Relaxed structures: Ti4Si2CN

In Ti4Si2CN, one Si atom in 8 was replaced by Al, Ga or Ge. All runs used one cell of 32 atoms, in which the atoms and the lattice relaxed.

Ti4Si2CN (P-3m1), relaxed in r2SCAN+D3(BJ):
{"group": "P-3m1", "cell": {"a": 2.993, "c": 12.738}, "sites": [["C", "1a", 0, 0, 0], ["N", "1b", 0, 0, 0.5], ["Si", "2d", "1/3", "2/3", 0.2509], ["Ti", "2d", "1/3", "2/3", 0.5915], ["Ti", "2d", "1/3", "2/3", 0.907]]}

Al substituting for Si in Ti4Si2CN (P-3m1), 1 in 8, relaxed in r2SCAN:
{"group": "P3m1", "cell": {"a": 6.018, "c": 12.905}, "sites": [["Al", "1a", 0, 0, 0.7488], ["C", "1b", "1/3", "2/3", 0.0028], ["C", "3d", 0.3346, 0.1673, 0.0014], ["N", "1b", "1/3", "2/3", 0.4973], ["N", "3d", 0.3348, 0.1674, 0.4986], ["Si", "1c", "2/3", "1/3", 0.2512], ["Si", "3d", 0.0101, 0.505, 0.7488], ["Si", "3d", 0.1658, 0.3316, 0.251], ["Ti", "1a", 0, 0, 0.093], ["Ti", "1a", 0, 0, 0.4083], ["Ti", "1c", "2/3", "1/3", 0.5917], ["Ti", "1c", "2/3", "1/3", 0.9074], ["Ti", "3d", 0.1675, 0.3351, 0.9114], ["Ti", "3d", 0.1677, 0.3355, 0.5871], ["Ti", "3d", 0.5004, 0.0009, 0.4077], ["Ti", "3d", 0.5006, 0.0012, 0.0938]]}

Al substituting for Si in Ti4Si2CN (P-3m1), 1 in 8, relaxed in PBEsol:
{"group": "P3m1", "cell": {"a": 5.973, "c": 12.85}, "sites": [["Al", "1a", 0, 0, 0.7489], ["C", "1b", "1/3", "2/3", 0.0028], ["C", "3d", 0.3345, 0.1673, 0.0014], ["N", "1b", "1/3", "2/3", 0.4973], ["N", "3d", 0.3347, 0.1673, 0.4987], ["Si", "1c", "2/3", "1/3", 0.2512], ["Si", "3d", 0.0091, 0.5046, 0.7488], ["Si", "3d", 0.1659, 0.3319, 0.251], ["Ti", "1a", 0, 0, 0.093], ["Ti", "1a", 0, 0, 0.4088], ["Ti", "1c", "2/3", "1/3", 0.5909], ["Ti", "1c", "2/3", "1/3", 0.9076], ["Ti", "3d", 0.1677, 0.3353, 0.9114], ["Ti", "3d", 0.1678, 0.3357, 0.5867], ["Ti", "3d", 0.5004, 0.0008, 0.4082], ["Ti", "3d", 0.5006, 0.0011, 0.0937]]}

Al substituting for Si in Ti4Si2CN (P-3m1), 1 in 8, relaxed in r2SCAN+D3(BJ):
{"group": "P3m1", "cell": {"a": 5.982, "c": 12.844}, "sites": [["Al", "1a", 0, 0, 0.7489], ["C", "1b", "1/3", "2/3", 0.0028], ["C", "3d", 0.3346, 0.1673, 0.0014], ["N", "1b", "1/3", "2/3", 0.4973], ["N", "3d", 0.3348, 0.1674, 0.4987], ["Si", "1c", "2/3", "1/3", 0.2511], ["Si", "3d", 0.0098, 0.5049, 0.7488], ["Si", "3d", 0.1657, 0.3315, 0.251], ["Ti", "1a", 0, 0, 0.0934], ["Ti", "1a", 0, 0, 0.4081], ["Ti", "1c", "2/3", "1/3", 0.592], ["Ti", "1c", "2/3", "1/3", 0.9069], ["Ti", "3d", 0.1676, 0.3352, 0.911], ["Ti", "3d", 0.1677, 0.3355, 0.5876], ["Ti", "3d", 0.5004, 0.0009, 0.4073], ["Ti", "3d", 0.5006, 0.0012, 0.0941]]}

Ga substituting for Si in Ti4Si2CN (P-3m1), 1 in 8, relaxed in r2SCAN:
{"group": "P3m1", "cell": {"a": 6.028, "c": 12.854}, "sites": [["C", "1b", "1/3", "2/3", 0.002], ["C", "3d", 0.3344, 0.1672, 0.0006], ["Ga", "1a", 0, 0, 0.749], ["N", "1b", "1/3", "2/3", 0.4982], ["N", "3d", 0.3347, 0.1673, 0.4994], ["Si", "1c", "2/3", "1/3", 0.2511], ["Si", "3d", 0.0118, 0.5059, 0.7487], ["Si", "3d", 0.1659, 0.3317, 0.251], ["Ti", "1a", 0, 0, 0.0926], ["Ti", "1a", 0, 0, 0.4089], ["Ti", "1c", "2/3", "1/3", 0.5921], ["Ti", "1c", "2/3", "1/3", 0.9068], ["Ti", "3d", 0.1674, 0.3347, 0.9104], ["Ti", "3d", 0.1676, 0.3351, 0.588], ["Ti", "3d", 0.5004, 0.0007, 0.4082], ["Ti", "3d", 0.5004, 0.0009, 0.0933]]}

Ga substituting for Si in Ti4Si2CN (P-3m1), 1 in 8, relaxed in PBEsol:
{"group": "P3m1", "cell": {"a": 5.98, "c": 12.803}, "sites": [["C", "1b", "1/3", "2/3", 0.0019], ["C", "3d", 0.3343, 0.1672, 0.0007], ["Ga", "1a", 0, 0, 0.749], ["N", "1b", "1/3", "2/3", 0.4982], ["N", "3d", 0.3345, 0.1672, 0.4994], ["Si", "1c", "2/3", "1/3", 0.2511], ["Si", "3d", 0.0099, 0.5049, 0.7488], ["Si", "3d", 0.166, 0.3321, 0.251], ["Ti", "1a", 0, 0, 0.0926], ["Ti", "1a", 0, 0, 0.4093], ["Ti", "1c", "2/3", "1/3", 0.5913], ["Ti", "1c", "2/3", "1/3", 0.9072], ["Ti", "3d", 0.1674, 0.3348, 0.9104], ["Ti", "3d", 0.1676, 0.3351, 0.5877], ["Ti", "3d", 0.5003, 0.0007, 0.4087], ["Ti", "3d", 0.5004, 0.0008, 0.0932]]}

Ga substituting for Si in Ti4Si2CN (P-3m1), 1 in 8, relaxed in r2SCAN+D3(BJ):
{"group": "P3m1", "cell": {"a": 5.992, "c": 12.793}, "sites": [["C", "1b", "1/3", "2/3", 0.002], ["C", "3d", 0.3344, 0.1672, 0.0006], ["Ga", "1a", 0, 0, 0.749], ["N", "1b", "1/3", "2/3", 0.4982], ["N", "3d", 0.3347, 0.1673, 0.4994], ["Si", "1c", "2/3", "1/3", 0.2511], ["Si", "3d", 0.0113, 0.5057, 0.7488], ["Si", "3d", 0.1658, 0.3316, 0.251], ["Ti", "1a", 0, 0, 0.093], ["Ti", "1a", 0, 0, 0.4086], ["Ti", "1c", "2/3", "1/3", 0.5925], ["Ti", "1c", "2/3", "1/3", 0.9064], ["Ti", "3d", 0.1674, 0.3348, 0.91], ["Ti", "3d", 0.1675, 0.3351, 0.5885], ["Ti", "3d", 0.5004, 0.0007, 0.4078], ["Ti", "3d", 0.5004, 0.0009, 0.0937]]}

Ge substituting for Si in Ti4Si2CN (P-3m1), 1 in 8, relaxed in r2SCAN:
{"group": "P3m1", "cell": {"a": 6.034, "c": 12.805}, "sites": [["C", "1b", "1/3", "2/3", 0.001], ["C", "3d", 0.3337, 0.1668, 0.0002], ["Ge", "1a", 0, 0, 0.7492], ["N", "1b", "1/3", "2/3", 0.4991], ["N", "3d", 0.3339, 0.1669, 0.4997], ["Si", "1c", "2/3", "1/3", 0.2509], ["Si", "3d", 0.0049, 0.5025, 0.7489], ["Si", "3d", 0.1662, 0.3324, 0.2509], ["Ti", "1a", 0, 0, 0.0926], ["Ti", "1a", 0, 0, 0.4089], ["Ti", "1c", "2/3", "1/3", 0.5916], ["Ti", "1c", "2/3", "1/3", 0.907], ["Ti", "3d", 0.1674, 0.3349, 0.9088], ["Ti", "3d", 0.1674, 0.3349, 0.5896], ["Ti", "3d", 0.5002, 0.0004, 0.4086], ["Ti", "3d", 0.5002, 0.0004, 0.093]]}

Ge substituting for Si in Ti4Si2CN (P-3m1), 1 in 8, relaxed in PBEsol:
{"group": "P3m1", "cell": {"a": 5.984, "c": 12.762}, "sites": [["C", "1b", "1/3", "2/3", 0.001], ["C", "3d", 0.3336, 0.1668, 0.0003], ["Ge", "1a", 0, 0, 0.7493], ["N", "1b", "1/3", "2/3", 0.4991], ["N", "3d", 0.3338, 0.1669, 0.4997], ["Si", "1c", "2/3", "1/3", 0.2508], ["Si", "3d", 0.0037, 0.5018, 0.7491], ["Si", "3d", 0.1663, 0.3327, 0.2508], ["Ti", "1a", 0, 0, 0.0925], ["Ti", "1a", 0, 0, 0.4095], ["Ti", "1c", "2/3", "1/3", 0.5907], ["Ti", "1c", "2/3", "1/3", 0.9073], ["Ti", "3d", 0.1673, 0.3347, 0.5891], ["Ti", "3d", 0.1674, 0.3347, 0.9089], ["Ti", "3d", 0.5002, 0.0004, 0.0928], ["Ti", "3d", 0.5002, 0.0004, 0.4092]]}

Ge substituting for Si in Ti4Si2CN (P-3m1), 1 in 8, relaxed in r2SCAN+D3(BJ):
{"group": "P3m1", "cell": {"a": 5.997, "c": 12.746}, "sites": [["C", "1b", "1/3", "2/3", 0.0011], ["C", "3d", 0.3337, 0.1668, 0.0002], ["Ge", "1a", 0, 0, 0.7492], ["N", "1b", "1/3", "2/3", 0.4991], ["N", "3d", 0.3339, 0.1669, 0.4997], ["Si", "1c", "2/3", "1/3", 0.2509], ["Si", "3d", 0.0048, 0.5024, 0.7489], ["Si", "3d", 0.1662, 0.3324, 0.251], ["Ti", "1a", 0, 0, 0.093], ["Ti", "1a", 0, 0, 0.4085], ["Ti", "1c", "2/3", "1/3", 0.592], ["Ti", "1c", "2/3", "1/3", 0.9066], ["Ti", "3d", 0.1674, 0.3348, 0.9085], ["Ti", "3d", 0.1674, 0.3348, 0.59], ["Ti", "3d", 0.5002, 0.0004, 0.4082], ["Ti", "3d", 0.5002, 0.0004, 0.0934]]}
